Relaxed structures from a DFT study of Rh on Zr's site in ZrO2 (P21/c)

They can include metastable forms and reference structures, such as a clean host or a free molecule. Learned potentials proposed many of the starting structures, and made any amorphous part.

A periodic cell (O96RhZr47, charge -2, atomic moments summing to 1 μB), relaxed in r2SCAN:
144
Lattice="-4.2916 10.4506 -5.2504 -4.2916 -10.4506 -5.2504 -6.8758 0 10.5295" pbc="T T T"
Rh -7.597 0.094 -8.685
O -8.894 -1.495 -7.677
O -6.917 -4.357 -7.068
O -6.861 0.926 -6.957
Zr -10.328 -0.226 -6.784
Zr -8.118 2.386 -6.374
Zr -8.116 -2.867 -6.343
O -6.387 -1.749 -6.068
O -6.385 3.506 -6.061
O -4.688 -9.021 -5.553
O -4.534 -3.944 -5.371
O -9.686 1.267 -5.358
O -4.519 1.269 -5.367
O -4.533 6.497 -5.37
O -9.205 -1.27 -5.103
O -7.354 -3.494 -4.405
O -7.375 1.761 -4.412
O -7.349 6.969 -4.431
Zr -5.568 -7.685 -4.165
Zr -5.624 -2.393 -4.154
Zr -5.628 2.827 -4.156
Zr -5.595 8.093 -4.15
Zr -10.774 -2.398 -4.136
Zr -8.521 -5.032 -3.714
Zr -3.386 -5 -3.733
Zr -8.543 0.222 -3.722
Zr -3.386 0.221 -3.73
Zr -3.386 5.444 -3.733
Zr -8.53 5.454 -3.729
O -6.798 -6.12 -3.435
O -11.946 -0.876 -3.429
O -6.809 -0.867 -3.444
O -6.814 4.347 -3.437
O -4.968 6.509 -2.754
O -5 -9.138 -2.73
O -10.108 -3.888 -2.727
O -4.964 -3.883 -2.742
O -10.116 1.345 -2.729
O -4.982 1.336 -2.748
O -4.461 -6.579 -2.521
O -9.629 -1.35 -2.493
O -4.486 -1.348 -2.516
O -9.626 3.879 -2.507
O -4.485 3.861 -2.514
O -7.785 -4.371 -1.79
O -2.636 -4.343 -1.806
O -12.926 0.858 -1.804
O -7.798 0.861 -1.789
O -2.667 0.863 -1.817
O -7.788 6.092 -1.797
Zr -6.045 -5.456 -1.536
Zr -11.208 -0.227 -1.501
Zr -6.055 -0.218 -1.523
Zr -6.051 5.001 -1.527
Zr -8.97 -2.841 -1.091
Zr -3.808 -2.825 -1.093
Zr -8.98 2.397 -1.086
Zr -3.811 2.391 -1.097
Zr -8.964 7.619 -1.084
O -7.232 -6.972 -0.812
O -12.366 -1.768 -0.817
O -7.235 -1.754 -0.818
O -2.111 -1.712 -0.812
O -7.24 3.475 -0.814
O -2.133 3.533 -0.808
O -7.25 8.71 -0.792
O -10.535 -3.973 -0.1
O -5.394 -3.957 -0.113
O -10.541 1.261 -0.101
O -5.404 1.268 -0.114
O -10.547 6.498 -0.094
O -5.394 6.482 -0.105
O -10.058 -6.5 0.13
O -4.911 -6.488 0.113
O -10.043 -1.275 0.126
O -4.921 -1.265 0.118
O -10.05 3.961 0.127
O -4.922 3.954 0.12
O -8.21 -8.706 0.824
O -13.376 -3.477 0.847
O -8.219 -3.486 0.835
O -8.218 1.741 0.832
O -3.08 1.746 0.825
O -13.387 1.827 0.824
O -8.22 6.958 0.837
Zr -6.478 -7.618 1.107
Zr -11.63 -2.396 1.12
Zr -6.484 -2.398 1.109
Zr -11.697 2.809 1.106
Zr -6.49 2.832 1.108
Zr -9.402 -5.02 1.548
Zr -9.408 0.217 1.54
Zr -4.248 0.221 1.527
Zr -9.416 5.44 1.55
O -7.656 -6.091 1.811
O -12.723 -0.884 1.821
O -7.659 -0.866 1.811
O -2.545 -0.878 1.814
O -12.804 4.4 1.825
O -7.672 4.355 1.82
O -10.968 -3.888 2.533
O -5.816 -3.88 2.518
O -10.96 1.342 2.533
O -5.828 1.345 2.513
O -10.978 6.587 2.537
O -10.496 -6.58 2.763
O -10.438 -1.356 2.764
O -5.345 -1.35 2.751
O -10.496 3.886 2.773
O -5.346 3.876 2.751
O -10.481 9.115 2.75
O -8.638 -4.353 3.46
O -8.637 0.873 3.459
O -3.51 0.86 3.454
O -8.66 6.094 3.472
Zr -6.904 -5.449 3.747
Zr -12.066 -0.236 3.734
Zr -6.912 -0.221 3.736
Zr -6.928 5.009 3.741
Zr -12.064 -5.46 3.759
Zr -12.068 5.012 3.753
Zr -9.829 -8.103 4.216
Zr -9.827 -2.837 4.169
Zr -9.836 2.393 4.166
Zr -4.672 2.39 4.152
Zr -9.848 7.658 4.19
O -8.084 -6.952 4.426
O -8.093 3.476 4.449
O -8.092 -1.741 4.451
O -6.241 1.267 5.131
O -10.927 -6.46 5.389
O -10.926 -1.268 5.383
O -5.768 -1.269 5.378
O -10.922 3.956 5.392
O -10.956 9.205 5.37
O -9.081 -3.47 6.094
O -9.071 1.74 6.09
Zr -7.347 -2.379 6.381
Zr -7.334 2.825 6.378
Zr -5.097 0.217 6.779
O -8.531 -0.868 7.084
O -8.528 4.344 7.081
O -6.658 1.318 7.727
Zr -7.756 -0.186 9.032

A periodic cell (O96RhZr47, atomic moments summing to 1 μB), relaxed in r2SCAN:
144
Lattice="-4.2916 10.4506 -5.2504 -4.2916 -10.4506 -5.2504 -6.8758 0 10.5295" pbc="T T T"
Rh -7.625 0.143 -8.782
O -9.216 1.293 -8.012
O -8.702 -1.322 -7.77
O -6.921 -4.343 -7.057
O -6.9 0.899 -7.105
Zr -10.343 -0.217 -6.773
Zr -8.124 2.414 -6.357
Zr -8.092 -2.832 -6.336
O -6.374 -1.715 -6.058
O -6.381 3.48 -6.069
O -4.64 -9.086 -5.454
O -4.537 -3.949 -5.365
O -9.686 1.279 -5.373
O -4.541 1.267 -5.369
O -4.528 6.517 -5.364
O -9.204 -1.266 -5.137
O -7.347 1.72 -4.464
O -7.349 -3.48 -4.426
O -7.345 6.974 -4.424
Zr -5.604 -7.648 -4.161
Zr -5.594 8.098 -4.153
Zr -10.78 -2.4 -4.14
Zr -5.618 -2.389 -4.138
Zr -5.631 2.835 -4.146
Zr -8.535 -5.012 -3.715
Zr -3.394 -5.006 -3.725
Zr -8.543 0.217 -3.721
Zr -3.386 0.223 -3.716
Zr -8.54 5.457 -3.717
Zr -3.394 5.455 -3.719
O -6.809 -6.097 -3.436
O -11.959 -0.879 -3.43
O -6.81 -0.871 -3.433
O -6.814 4.353 -3.435
O -10.118 -3.882 -2.723
O -4.962 -3.88 -2.731
O -10.116 1.344 -2.732
O -4.974 1.352 -2.738
O -4.962 6.602 -2.724
O -4.492 -6.584 -2.505
O -9.634 -1.346 -2.5
O -4.482 -1.343 -2.5
O -9.642 3.881 -2.49
O -4.489 3.894 -2.506
O -7.791 -4.353 -1.795
O -2.638 -4.356 -1.8
O -12.939 0.864 -1.805
O -7.792 0.877 -1.803
O -2.656 0.874 -1.806
O -7.793 6.097 -1.797
Zr -6.062 -5.442 -1.52
Zr -11.214 -0.217 -1.507
Zr -6.06 -0.216 -1.513
Zr -6.061 5.013 -1.512
Zr -8.974 -2.829 -1.085
Zr -3.808 -2.83 -1.083
Zr -8.98 2.397 -1.082
Zr -3.826 2.401 -1.093
Zr -8.979 7.614 -1.084
O -7.244 -6.96 -0.801
O -12.383 -1.751 -0.794
O -7.242 -1.741 -0.802
O -2.067 -1.737 -0.808
O -7.248 3.491 -0.801
O -2.114 3.512 -0.806
O -7.237 8.704 -0.811
O -10.557 -3.954 -0.091
O -5.391 -3.954 -0.102
O -10.548 1.261 -0.095
O -5.402 1.27 -0.105
O -10.555 6.484 -0.093
O -5.384 6.494 -0.104
O -10.068 -6.492 0.132
O -4.91 -6.493 0.12
O -10.064 -1.272 0.137
O -4.911 -1.266 0.128
O -10.091 3.938 0.146
O -4.923 3.96 0.127
O -8.215 -8.712 0.825
O -13.376 -3.48 0.844
O -8.224 -3.491 0.838
O -8.219 1.737 0.832
O -3.077 1.743 0.828
O -8.224 6.957 0.833
O -13.428 1.651 0.865
Zr -6.489 -7.617 1.115
Zr -11.644 -2.411 1.111
Zr -6.488 -2.398 1.119
Zr -11.7 2.786 1.142
Zr -6.491 2.833 1.115
Zr -9.401 0.219 1.538
Zr -4.25 0.222 1.536
Zr -9.42 5.435 1.544
Zr -9.408 -5.016 1.551
O -7.681 -6.112 1.844
O -12.843 -0.873 1.841
O -7.675 -0.875 1.825
O -2.516 -0.879 1.834
O -12.838 4.345 1.845
O -7.682 4.351 1.828
O -10.977 -3.885 2.533
O -5.834 -3.887 2.531
O -10.979 1.328 2.542
O -5.823 1.342 2.523
O -10.987 6.569 2.537
O -10.507 -6.585 2.768
O -10.525 -1.347 2.759
O -5.346 -1.346 2.756
O -10.513 3.87 2.768
O -5.349 3.883 2.753
O -10.496 9.105 2.767
O -8.66 -4.372 3.477
O -8.657 0.866 3.466
O -3.485 0.879 3.454
O -8.664 6.1 3.467
Zr -6.92 -0.221 3.746
Zr -6.927 5.012 3.742
Zr -6.932 -5.469 3.767
Zr -12.07 -5.449 3.759
Zr -12.03 -0.225 3.769
Zr -12.071 5.012 3.757
Zr -9.863 -8.107 4.195
Zr -9.833 -2.841 4.176
Zr -9.833 2.398 4.174
Zr -4.683 2.397 4.162
Zr -9.836 7.639 4.177
O -8.131 -6.994 4.495
O -8.106 -1.747 4.452
O -8.104 3.484 4.452
O -6.254 1.268 5.146
O -10.93 -6.478 5.397
O -10.916 -1.267 5.394
O -5.78 -1.275 5.384
O -10.935 3.967 5.398
O -10.908 9.274 5.42
O -9.086 -3.487 6.096
O -9.088 1.75 6.096
Zr -7.356 -2.389 6.383
Zr -7.349 2.832 6.376
Zr -5.106 0.215 6.785
O -8.535 -0.866 7.086
O -8.537 4.357 7.083
O -6.68 1.33 7.762
Zr -7.769 -0.19 9.025

A periodic cell (O96RhZr47, charge +2, atomic moments summing to 2.8 μB), relaxed in r2SCAN:
144
Lattice="-4.2916 10.4506 -5.2504 -4.2916 -10.4506 -5.2504 -6.8758 0 10.5295" pbc="T T T"
Rh -7.589 0.104 -8.734
O -9.138 1.242 -8.102
O -8.676 -1.302 -7.741
O -6.92 -4.329 -7.064
O -6.929 0.82 -7.04
Zr -10.375 -0.231 -6.747
Zr -8.088 -2.843 -6.305
Zr -8.128 2.437 -6.336
O -6.362 -1.722 -6.051
O -6.38 3.467 -6.067
O -4.694 -8.973 -5.584
O -4.536 -3.944 -5.361
O -9.683 1.281 -5.398
O -4.539 1.271 -5.352
O -4.514 6.562 -5.357
O -9.208 -1.268 -5.127
O -7.344 -3.486 -4.416
O -7.355 1.735 -4.447
O -7.341 6.988 -4.411
Zr -5.618 -7.63 -4.202
Zr -10.777 -2.402 -4.124
Zr -5.614 -2.401 -4.12
Zr -5.638 2.847 -4.128
Zr -5.623 8.088 -4.13
Zr -8.538 -5.021 -3.709
Zr -3.399 -5.011 -3.72
Zr -8.534 0.213 -3.719
Zr -3.391 0.233 -3.71
Zr -8.553 5.456 -3.704
Zr -3.403 5.461 -3.711
O -6.813 -6.103 -3.429
O -11.975 -0.893 -3.399
O -6.8 -0.872 -3.431
O -6.822 4.366 -3.434
O -10.117 -3.886 -2.714
O -4.949 -3.887 -2.722
O -10.117 1.336 -2.738
O -4.984 1.36 -2.732
O -4.967 6.619 -2.709
O -4.509 -6.607 -2.512
O -9.633 -1.345 -2.497
O -4.47 -1.343 -2.494
O -9.647 3.878 -2.485
O -4.494 3.911 -2.504
O -7.789 -4.354 -1.792
O -2.624 -4.353 -1.794
O -12.955 0.884 -1.775
O -7.793 0.867 -1.798
O -2.67 0.894 -1.825
O -7.798 6.105 -1.793
Zr -6.068 -5.444 -1.518
Zr -11.216 -0.209 -1.508
Zr -6.054 -0.216 -1.507
Zr -6.071 5.017 -1.501
Zr -8.956 -2.823 -1.093
Zr -3.793 -2.817 -1.08
Zr -8.972 2.384 -1.092
Zr -3.845 2.416 -1.09
Zr -8.996 7.61 -1.079
O -7.252 -6.95 -0.784
O -7.23 -1.744 -0.799
O -2.011 -1.725 -0.79
O -7.258 3.489 -0.804
O -2.153 3.564 -0.796
O -7.254 8.715 -0.789
O -12.402 -1.712 -0.747
O -5.37 -3.951 -0.1
O -10.56 -3.947 -0.09
O -10.572 1.267 -0.086
O -5.404 1.272 -0.099
O -10.558 6.475 -0.089
O -5.387 6.492 -0.089
O -10.07 -6.484 0.12
O -4.906 -6.496 0.123
O -10.059 -1.275 0.132
O -4.897 -1.267 0.134
O -4.934 3.956 0.13
O -10.097 3.935 0.154
O -8.213 -8.731 0.821
O -8.218 -3.498 0.837
O -8.236 1.739 0.835
O -3.063 1.73 0.811
O -8.225 6.963 0.836
O -13.376 -3.447 0.862
O -13.55 1.503 0.902
Zr -6.491 -7.627 1.115
Zr -11.592 -2.459 1.094
Zr -6.484 -2.399 1.121
Zr -11.629 2.827 1.146
Zr -6.496 2.83 1.115
Zr -9.388 -5.023 1.544
Zr -9.402 0.213 1.532
Zr -4.255 0.226 1.536
Zr -9.407 5.448 1.536
O -7.683 -0.879 1.83
O -7.683 4.355 1.83
O -7.695 -6.144 1.869
O -12.902 -0.91 1.881
O -2.509 -0.881 1.858
O -12.874 4.27 1.877
O -10.964 -3.905 2.53
O -5.848 -3.892 2.537
O -11.038 1.312 2.534
O -5.824 1.338 2.52
O -10.983 6.554 2.537
O -10.524 -6.582 2.745
O -10.55 -1.364 2.751
O -5.352 -1.345 2.766
O -10.509 3.866 2.754
O -5.35 3.878 2.75
O -10.514 9.107 2.821
O -3.469 0.9 3.44
O -8.663 -4.389 3.481
O -8.69 0.859 3.462
O -8.648 6.121 3.465
Zr -6.931 -0.22 3.748
Zr -6.91 5.005 3.73
Zr -6.941 -5.479 3.771
Zr -12.082 -5.431 3.756
Zr -11.984 -0.241 3.831
Zr -12.068 5.019 3.764
Zr -9.914 -8.063 4.115
Zr -9.821 -2.858 4.18
Zr -9.836 2.402 4.177
Zr -4.684 2.396 4.159
Zr -9.807 7.619 4.165
O -8.113 3.491 4.439
O -8.112 -1.75 4.463
O -8.157 -7.011 4.55
O -6.257 1.27 5.128
O -10.924 -6.463 5.384
O -10.903 -1.274 5.408
O -5.793 -1.278 5.403
O -10.947 3.986 5.391
O -10.885 9.451 5.542
O -9.075 -3.511 6.099
O -9.096 1.759 6.086
Zr -7.361 2.84 6.349
Zr -7.363 -2.389 6.4
Zr -5.107 0.21 6.783
O -8.534 -0.855 7.087
O -8.546 4.371 7.076
O -6.674 1.333 7.709
Zr -7.793 -0.132 9.004

A periodic cell (O96RhZr47, charge +4, atomic moments summing to 2.8 μB), relaxed in r2SCAN:
144
Lattice="-4.2916 10.4506 -5.2504 -4.2916 -10.4506 -5.2504 -6.8758 0 10.5295" pbc="T T T"
Rh -7.797 -0.046 -8.643
O -9.272 1.154 -8.09
O -8.729 -1.386 -7.656
O -6.962 0.871 -7.148
O -6.93 -4.359 -7.033
Zr -10.431 -0.226 -6.699
Zr -8.097 -2.895 -6.252
Zr -8.136 2.455 -6.297
O -6.397 -1.685 -6.074
O -6.395 3.475 -6.041
O -4.538 -3.929 -5.367
O -9.685 1.283 -5.376
O -4.542 1.266 -5.356
O -4.522 6.533 -5.343
O -9.225 -1.275 -5.101
O -4.14 9.382 -4.95
O -7.324 1.689 -4.475
O -7.333 -3.496 -4.4
O -7.365 6.938 -4.435
Zr -5.651 -7.56 -4.148
Zr -10.785 -2.391 -4.098
Zr -5.599 -2.398 -4.122
Zr -5.626 2.837 -4.12
Zr -5.692 8.014 -4.113
Zr -8.57 -5.018 -3.692
Zr -3.374 -5.02 -3.734
Zr -8.53 0.199 -3.709
Zr -3.385 0.228 -3.712
Zr -8.561 5.43 -3.691
Zr -3.407 5.443 -3.701
O -6.82 -6.09 -3.427
O -11.992 -0.887 -3.376
O -6.797 -0.887 -3.423
O -6.831 4.329 -3.414
O -10.117 -3.874 -2.695
O -4.944 -3.899 -2.732
O -10.103 1.336 -2.728
O -4.936 1.346 -2.718
O -4.977 6.583 -2.692
O -4.515 -6.631 -2.512
O -9.639 -1.333 -2.482
O -4.46 -1.35 -2.5
O -9.65 3.877 -2.486
O -4.485 3.894 -2.494
O -7.793 -4.35 -1.784
O -2.623 -4.372 -1.812
O -12.921 0.948 -1.804
O -7.766 0.882 -1.807
O -2.585 0.903 -1.806
O -7.797 6.106 -1.79
Zr -6.079 -5.434 -1.501
Zr -11.214 -0.193 -1.505
Zr -6.038 -0.218 -1.505
Zr -6.073 5.004 -1.494
Zr -8.952 -2.805 -1.086
Zr -3.823 -2.848 -1.1
Zr -8.951 2.383 -1.1
Zr -3.824 2.407 -1.084
Zr -8.991 7.621 -1.078
O -7.251 -6.954 -0.783
O -2.038 -1.771 -0.805
O -7.228 -1.727 -0.793
O -7.242 3.479 -0.793
O -2.066 3.487 -0.798
O -7.272 8.713 -0.757
O -12.447 -1.662 -0.712
O -12.381 3.458 -0.668
O -5.391 -3.961 -0.097
O -10.566 -3.919 -0.082
O -10.583 1.299 -0.078
O -5.373 1.269 -0.092
O -10.552 6.496 -0.084
O -5.4 6.476 -0.057
O -10.071 -6.467 0.109
O -4.912 -6.503 0.132
O -10.073 -1.256 0.134
O -4.888 -1.276 0.13
O -4.905 3.944 0.132
O -10.023 3.985 0.153
O -14.301 1.423 0.645
O -8.226 -8.728 0.826
O -8.21 -3.479 0.833
O -8.244 1.748 0.84
O -3.007 1.7 0.813
O -8.224 6.985 0.847
O -13.388 -3.442 0.885
Zr -6.503 -7.635 1.124
Zr -11.601 -2.455 1.089
Zr -6.477 -2.387 1.122
Zr -6.491 2.826 1.123
Zr -11.462 2.92 1.163
Zr -9.38 -4.99 1.524
Zr -9.399 0.215 1.538
Zr -4.251 0.215 1.542
Zr -9.364 5.488 1.557
O -13.001 -0.867 1.827
O -7.692 -0.877 1.833
O -7.659 4.37 1.841
O -7.714 -6.157 1.887
O -2.532 -0.927 1.888
O -12.862 4.212 1.885
O -10.958 -3.883 2.533
O -5.848 -3.895 2.538
O -5.828 1.34 2.524
O -11.061 1.351 2.525
O -10.98 6.555 2.548
O -10.51 -6.521 2.689
O -10.607 -1.336 2.739
O -5.358 -1.343 2.764
O -10.458 3.901 2.768
O -5.34 3.883 2.751
O -10.506 9.107 2.829
O -8.655 -4.376 3.471
O -8.707 0.853 3.466
O -3.5 0.891 3.457
O -8.628 6.15 3.485
Zr -6.9 5.011 3.742
Zr -12.073 -5.413 3.752
Zr -6.912 -5.429 3.751
Zr -12.005 -0.211 3.822
Zr -6.934 -0.217 3.751
Zr -12.073 5.012 3.768
Zr -9.774 -7.911 3.96
Zr -9.825 -2.845 4.175
Zr -9.829 2.4 4.188
Zr -4.699 2.406 4.168
Zr -9.819 7.605 4.191
O -8.116 3.496 4.443
O -8.123 -1.739 4.469
O -11.256 -8.998 5.09
O -6.27 1.278 5.14
O -10.899 -6.456 5.353
O -10.911 -1.262 5.396
O -5.799 -1.269 5.405
O -10.951 3.971 5.397
O -9.063 -3.529 6.082
O -9.093 1.746 6.086
Zr -7.372 2.846 6.336
Zr -7.349 -2.412 6.383
Zr -5.123 0.217 6.786
O -8.537 -0.889 7.111
O -8.551 4.367 7.087
O -6.692 1.366 7.748
Zr -7.805 -0.238 8.969

A periodic cell (O96RhZr47, charge +1, atomic moments summing to 1.9 μB), relaxed in r2SCAN:
144
Lattice="-4.2916 10.4506 -5.2504 -4.2916 -10.4506 -5.2504 -6.8758 0 10.5295" pbc="T T T"
Rh -7.56 0.133 -8.72
O -9.186 1.29 -8.051
O -8.658 -1.281 -7.753
O -6.917 -4.325 -7.066
O -6.93 0.821 -7.027
Zr -10.358 -0.209 -6.765
Zr -8.087 -2.833 -6.316
Zr -8.143 2.435 -6.343
O -6.381 3.463 -6.073
O -6.362 -1.722 -6.04
O -4.689 -8.993 -5.561
O -4.535 -3.949 -5.358
O -9.693 1.286 -5.379
O -4.536 1.267 -5.353
O -4.525 6.538 -5.355
O -9.204 -1.259 -5.135
O -7.347 -3.485 -4.42
O -7.358 1.736 -4.448
O -7.338 6.986 -4.418
Zr -5.614 -7.644 -4.178
Zr -5.595 8.117 -4.15
Zr -10.776 -2.392 -4.133
Zr -5.617 -2.395 -4.122
Zr -5.636 2.842 -4.135
Zr -8.538 -5.017 -3.711
Zr -3.4 -5.01 -3.718
Zr -8.538 0.219 -3.717
Zr -3.385 0.229 -3.705
Zr -8.543 5.467 -3.708
Zr -3.4 5.461 -3.716
O -6.815 -6.104 -3.425
O -11.965 -0.877 -3.413
O -6.807 -0.87 -3.427
O -6.818 4.365 -3.437
O -10.118 -3.88 -2.72
O -4.954 -3.882 -2.722
O -10.118 1.343 -2.73
O -4.982 1.359 -2.733
O -4.96 6.63 -2.717
O -4.503 -6.583 -2.504
O -9.632 -1.342 -2.499
O -4.478 -1.341 -2.494
O -9.647 3.882 -2.481
O -4.493 3.908 -2.502
O -2.63 -4.357 -1.796
O -7.792 -4.347 -1.793
O -12.955 0.879 -1.774
O -7.793 0.874 -1.796
O -2.666 0.885 -1.815
O -7.793 6.107 -1.794
Zr -6.07 -5.438 -1.516
Zr -11.218 -0.212 -1.507
Zr -6.057 -0.214 -1.506
Zr -6.065 5.021 -1.507
Zr -8.968 -2.822 -1.088
Zr -3.799 -2.821 -1.077
Zr -8.974 2.39 -1.087
Zr -3.835 2.41 -1.09
Zr -8.984 7.618 -1.08
O -7.253 -6.947 -0.783
O -12.387 -1.734 -0.774
O -7.237 -1.74 -0.797
O -2.047 -1.727 -0.805
O -7.256 3.494 -0.804
O -2.149 3.556 -0.795
O -7.243 8.719 -0.8
O -10.554 -3.951 -0.092
O -5.382 -3.949 -0.097
O -10.571 1.268 -0.084
O -5.407 1.275 -0.1
O -10.552 6.479 -0.088
O -5.385 6.498 -0.096
O -10.073 -6.485 0.129
O -4.91 -6.489 0.127
O -10.062 -1.268 0.136
O -4.905 -1.264 0.134
O -4.934 3.961 0.129
O -10.095 3.94 0.159
O -8.219 -8.717 0.828
O -13.369 -3.476 0.847
O -8.219 -3.493 0.841
O -8.235 1.744 0.837
O -3.074 1.737 0.818
O -8.221 6.971 0.836
O -13.528 1.52 0.923
Zr -6.492 -7.619 1.12
Zr -11.618 -2.439 1.104
Zr -6.486 -2.396 1.122
Zr -11.63 2.829 1.15
Zr -6.496 2.835 1.117
Zr -9.397 -5.015 1.546
Zr -9.403 0.213 1.537
Zr -4.254 0.226 1.536
Zr -9.406 5.46 1.549
O -7.677 -0.871 1.828
O -2.508 -0.875 1.849
O -7.683 4.359 1.829
O -7.695 -6.133 1.869
O -12.839 -0.925 1.896
O -12.868 4.279 1.87
O -10.966 -3.896 2.536
O -5.843 -3.887 2.539
O -11.02 1.322 2.538
O -5.824 1.343 2.522
O -10.99 6.563 2.543
O -10.52 -6.583 2.757
O -10.507 -1.362 2.763
O -5.35 -1.343 2.764
O -10.508 3.871 2.758
O -5.354 3.884 2.755
O -10.504 9.111 2.792
O -3.48 0.897 3.447
O -8.66 -4.385 3.483
O -8.678 0.863 3.466
O -8.659 6.122 3.467
Zr -6.927 -0.219 3.748
Zr -6.923 5.017 3.736
Zr -6.939 -5.475 3.774
Zr -12.084 -5.439 3.762
Zr -11.982 -0.251 3.813
Zr -12.071 5.016 3.766
Zr -9.913 -8.073 4.132
Zr -9.82 -2.856 4.185
Zr -9.836 2.4 4.18
Zr -4.686 2.401 4.162
Zr -9.83 7.648 4.186
O -8.112 3.492 4.445
O -8.153 -7.012 4.547
O -8.104 -1.751 4.462
O -6.257 1.272 5.133
O -10.924 -6.474 5.394
O -10.9 -1.279 5.41
O -5.785 -1.272 5.395
O -10.945 3.977 5.392
O -10.903 9.36 5.47
O -9.072 -3.509 6.103
O -9.092 1.754 6.089
Zr -7.357 -2.386 6.397
Zr -7.361 2.84 6.359
Zr -5.108 0.214 6.784
O -8.534 -0.861 7.091
O -8.545 4.363 7.084
O -6.673 1.335 7.721
Zr -7.776 -0.156 9.025

A periodic cell (O48RhZr23, charge -3), relaxed in r2SCAN:
72
Lattice="6.0144 -5.2253 -5.2696 6.0144 5.2253 -5.2696 3.4302 0 10.5104" pbc="T T T"
O 8.545 0.836 -7.069
Zr 10.329 -0.223 -6.812
Zr 7.357 -2.896 -6.354
Zr 7.355 2.436 -6.369
O 9.098 -1.77 -6.115
O 10.863 1.284 -5.365
O 6.195 3.87 -5.313
O 6.282 -1.258 -5.174
O 11.405 -1.287 -5.19
O 8.065 -3.417 -4.416
O 8.066 1.81 -4.402
Zr 9.814 -2.398 -4.185
Zr 9.851 2.866 -4.154
Zr 12.208 0.269 -3.87
Zr 6.926 0.212 -3.754
O 8.685 -0.811 -3.504
Rh 7.113 -4.876 -3.33
O 10.472 1.344 -2.762
O 5.359 1.369 -2.768
O 5.353 -3.866 -2.703
O 5.863 -1.354 -2.563
O 10.989 -1.346 -2.566
O 5.908 3.891 -2.528
O 2.538 0.839 -1.843
O 7.635 0.765 -1.775
O 12.793 0.815 -1.844
Zr 4.276 -0.243 -1.575
Zr 9.444 -0.22 -1.573
Zr 14.585 -0.217 -1.554
Zr 6.496 -2.883 -1.067
Zr 6.502 2.39 -1.127
O 8.338 3.298 -0.954
O 8.299 -1.894 -0.92
O 3.109 -1.77 -0.859
O 7.379 -4.702 -0.604
O 4.918 1.249 -0.135
O 10.094 1.253 -0.141
O 5.426 -1.257 0.042
O 10.556 -1.25 0.091
O 12.412 1.743 0.782
O 7.214 1.811 0.821
Zr 9.023 2.815 1.046
O 7.05 -3.091 1.148
Zr 8.962 -2.395 1.101
Zr 6.041 0.218 1.518
Zr 11.251 0.224 1.508
O 2.749 -0.763 1.731
O 7.899 -0.695 1.702
O 12.97 -0.881 1.794
O 7.859 4.358 1.761
O 9.666 -3.91 2.432
O 4.456 1.355 2.509
O 9.677 1.364 2.487
O 10.116 -1.377 2.721
O 5.018 -1.336 2.693
O 10.174 3.879 2.672
O 6.819 0.888 3.414
Zr 8.556 -0.213 3.691
Zr 3.076 -0.116 3.685
Zr 5.63 -2.816 4.081
Zr 5.608 2.39 4.133
O 7.361 -1.717 4.369
O 7.294 3.521 4.42
O 9.08 -3.841 4.951
O 9.211 1.236 5.109
O 4.055 1.287 5.123
O 4.553 -1.277 5.351
O 6.419 1.734 6.034
Zr 8.193 -2.452 6.312
Zr 8.175 2.888 6.295
Zr 5.227 0.2 6.711
O 6.978 -0.885 7.009

A periodic cell (O48RhZr23, charge -2, atomic moments summing to 0.9 μB), relaxed in r2SCAN:
72
Lattice="6.0144 -5.2253 -5.2696 6.0144 5.2253 -5.2696 3.4302 0 10.5104" pbc="T T T"
O 8.499 0.814 -7.066
Zr 10.348 -0.195 -6.854
Zr 7.346 2.355 -6.384
Zr 7.399 -2.807 -6.341
O 9.115 -1.716 -6.106
O 10.929 1.262 -5.345
O 6.261 -1.274 -5.162
O 11.461 -1.246 -5.151
O 6.197 3.802 -5.217
O 8.098 -3.264 -4.364
O 8.088 1.769 -4.437
Zr 9.862 -2.348 -4.179
Zr 9.844 2.84 -4.18
Zr 4.725 -2.455 -4.13
Zr 6.926 0.205 -3.759
Zr 12.071 0.241 -3.74
O 8.713 -0.786 -3.48
O 5.343 1.273 -2.776
O 10.496 1.361 -2.735
O 5.181 -3.793 -2.647
O 5.88 -1.34 -2.545
O 10.995 -1.33 -2.515
O 5.707 3.742 -2.473
O 7.658 0.849 -1.811
O 2.556 0.87 -1.802
O 12.819 0.857 -1.81
O 7.652 -4.376 -1.649
Zr 4.281 -0.243 -1.552
Zr 14.56 -0.241 -1.557
Zr 9.399 -0.219 -1.535
Zr 6.488 -2.879 -1.149
Zr 6.476 2.388 -1.13
O 8.248 3.426 -0.875
O 3.068 -1.763 -0.848
O 8.243 -1.753 -0.844
O 4.906 1.271 -0.129
O 10.055 1.263 -0.125
O 5.406 -1.259 0.083
O 10.554 -1.269 0.106
Rh 1.223 0.182 0.748
O 7.226 1.758 0.833
O 12.365 1.758 0.812
O 7.212 -3.429 0.872
Zr 8.974 -2.409 1.087
Zr 8.974 2.83 1.068
Zr 6.045 0.213 1.517
Zr 11.214 0.216 1.517
O 2.74 -0.78 1.697
O 7.803 -0.851 1.777
O 12.926 -0.866 1.756
O 7.811 4.374 1.779
O 9.664 -3.904 2.487
O 9.614 1.344 2.491
O 4.498 1.372 2.504
O 10.109 -1.363 2.728
O 4.979 -1.348 2.718
O 10.136 3.866 2.708
O 6.799 0.847 3.449
Zr 3.296 -0.181 3.666
Zr 8.535 -0.245 3.72
Zr 5.62 -2.818 4.152
Zr 5.621 2.382 4.152
O 7.365 -1.766 4.412
O 7.331 3.477 4.415
O 9.151 -3.942 5.078
O 9.199 1.222 5.119
O 4.051 1.266 5.136
O 4.533 -1.265 5.354
O 6.379 1.727 6.07
Zr 8.121 2.835 6.375
Zr 5.207 0.201 6.765
O 6.945 -0.894 7.053
